Relaxed structures: Si2CN4

In Si2CN4, one Si atom in 8 was replaced by Li or Nb. All runs used one cell of 28 atoms, in which the atoms and the lattice relaxed.

Li substituting for Si in Si2CN4 (Pc), 1 in 8, spin-polarized, relaxed in r2SCAN:
28
Lattice="-5.516 -0.3289 -4.9607 5.545 0.3001 -4.9742 -0.3891 -6.89 -2.4949" pbc="T T T"
C -0.332 -6.833 -12.246
Si -0.722 -2.718 -9.958
C -3.161 -7.008 -9.737
N -0.434 -1.052 -9.734
N 0.614 -3.543 -9.278
N -2.167 -3.203 -9.125
Si 3.154 -2.709 -7.45
Li 0.388 -4.232 -7.438
Si -2.359 -2.882 -7.419
N -3.019 -1.295 -7.291
N 2.525 -1.149 -7.292
C 2.614 0.053 -7.271
N 0.249 -6.136 -7.219
N -5.402 -6.025 -7.25
N -3.536 -3.965 -6.713
N 4.703 -2.83 -6.687
N 2.032 -3.642 -6.567
N -0.922 -3.061 -6.576
Si -3.434 -4.288 -5.01
Si 2.134 -3.881 -4.882
Si -0.781 -2.888 -4.936
N -3.243 -5.943 -4.737
N 2.609 -5.498 -4.675
N -0.823 -1.186 -4.659
C -0.047 -0.218 -4.703
N 0.59 -3.604 -4.145
N -2.21 -3.468 -4.123
Si 0.454 -4.018 -2.471

Li substituting for Si in Si2CN4 (Pc), 1 in 8, spin-polarized, relaxed in PBEsol (doubtful):
28
Lattice="-5.5919 0.0168 -4.9871 5.5985 0.3224 -4.9976 -0.1952 -6.8434 -2.2526" pbc="T T T"
C -0.174 -6.452 -12.068
Si -0.627 -2.422 -9.865
C -3.011 -6.632 -9.561
N -0.395 -0.736 -9.618
N 0.703 -3.225 -9.212
N -2.09 -2.899 -9.028
Li 0.503 -3.881 -7.396
Si -2.279 -2.605 -7.317
Si 3.3 -2.557 -7.334
C 2.678 0.267 -7.335
N -2.848 -0.991 -7.175
N 0.073 -5.701 -7.103
N 2.906 -0.906 -7.141
N -3.496 -3.639 -6.621
N 4.857 -2.794 -6.593
N 2.13 -3.411 -6.479
N -0.849 -2.836 -6.456
Si -3.438 -4.028 -4.914
N -3.33 -5.724 -4.763
Si 2.22 -3.792 -4.845
Si -0.681 -2.75 -4.796
N 2.596 -5.444 -4.667
C -0.131 0.033 -4.643
N -0.581 -1.093 -4.385
N 0.688 -3.525 -4.044
N -2.137 -3.312 -4.013
Si 0.556 -3.98 -2.37
N 0.224 -5.663 -2.247

Nb substituting for Si in Si2CN4 (Pc), 1 in 8, spin-polarized, relaxed in r2SCAN:
28
Lattice="-5.5159 -0.1405 -4.9111 5.5577 0.4382 -4.9666 -0.356 -6.8971 -2.2572" pbc="T T T"
C -0.309 -6.527 -11.953
Si -0.673 -2.418 -9.807
N -0.419 -0.742 -9.56
C -3.089 -6.757 -9.375
N 0.623 -3.353 -9.181
N -2.128 -2.935 -8.95
N 0.021 -5.982 -7.302
Nb 0.377 -4.052 -7.344
Si -2.406 -2.629 -7.256
Si 3.167 -2.447 -7.295
C 2.731 0.339 -7.251
N -5.406 -5.851 -7.08
N 2.625 -0.85 -7.089
N -2.96 -1.043 -7.003
N -3.546 -3.757 -6.58
N 2.063 -3.451 -6.453
N -0.945 -2.913 -6.394
Si -3.407 -4.152 -4.897
Si 2.187 -3.817 -4.788
Si -0.756 -2.751 -4.707
C -0.108 -0.116 -4.663
N -3.099 -5.799 -4.64
N 2.652 -5.435 -4.527
N -0.61 -1.133 -4.241
N 0.603 -3.631 -4.064
N -2.217 -3.298 -3.994
Si 0.435 -4.041 -2.375
N -0.832 -3.111 -1.614

Nb substituting for Si in Si2CN4 (Pc), 1 in 8, spin-polarized, relaxed in PBEsol (doubtful: it relaxed to a cell whose proportions differ from the given one's by over 8%):
28
Lattice="-5.5264 -0.0894 -4.9186 5.5856 0.3617 -4.9959 -0.2704 -6.9553 -2.2842" pbc="T T T"
C -0.201 -6.627 -12.022
Si -0.606 -2.484 -9.856
N -0.35 -0.808 -9.607
C -3.025 -6.812 -9.461
N 0.693 -3.431 -9.235
N -2.06 -2.994 -8.988
Nb 0.4 -4.04 -7.384
Si -2.361 -2.646 -7.299
Si 3.239 -2.531 -7.342
C 2.769 0.282 -7.295
N 0.044 -5.946 -7.213
N -5.373 -5.851 -7.116
N -2.921 -1.056 -7.091
N 2.739 -0.918 -7.142
N -3.502 -3.769 -6.61
N 2.101 -3.506 -6.495
N -0.899 -2.912 -6.419
Si -3.362 -4.174 -4.924
Si 2.232 -3.897 -4.826
N -3.08 -5.829 -4.679
Si -0.699 -2.769 -4.723
N 2.664 -5.525 -4.579
C -0.099 -0.081 -4.613
N -0.525 -1.159 -4.247
N 0.655 -3.673 -4.088
N -2.169 -3.319 -4.014
Si 0.481 -4.091 -2.397
N -0.788 -3.155 -1.631
